Relaxed structures: HgS

Films of HgS with (10-10) faces were cut to different thicknesses. Each has the bulk's composition, and bare surfaces. The in-plane lattice was held at the bulk's, and all atoms relaxed.

The (10-10) surface of HgS (P63mc), 10.8 Å film, relaxed in PBEsol (Quantum ESPRESSO):
36
Lattice="4.1604 0 0 0 20.3685 0 0 0 22.6189" pbc="T T F"
S 0 4.262 5.947
S 0 11.335 6.197
Hg 0 6.452 6.831
Hg 2.08 10.195 7.168
S 2.08 7.769 7.589
S 2.08 17.899 7.67
Hg 0 13.046 7.777
Hg 0 3.315 8.128
Hg 2.08 20.153 8.566
Hg 0 17.125 8.819
S 0 1.036 9.23
S 0 14.603 9.499
S 2.08 4.309 9.584
S 2.08 11.195 9.832
Hg 2.08 6.766 10.066
Hg 0 10.146 10.856
Hg 2.08 13.483 10.85
S 0 7.681 11.235
S 0 17.865 11.384
Hg 2.08 3.298 11.768
Hg 0 20.33 11.763
Hg 2.08 16.951 12.553
S 2.08 1.01 12.787
S 2.08 14.493 13.035
S 0 4.419 13.12
S 0 11.22 13.389
Hg 0 6.941 13.8
Hg 2.08 9.969 14.053
Hg 0 13.499 14.491
Hg 0 2.862 14.842
S 2.08 7.715 14.949
S 2.08 17.953 15.03
Hg 2.08 0.011 15.451
Hg 0 16.636 15.788
S 0 1.15 16.422
S 0 14.447 16.671
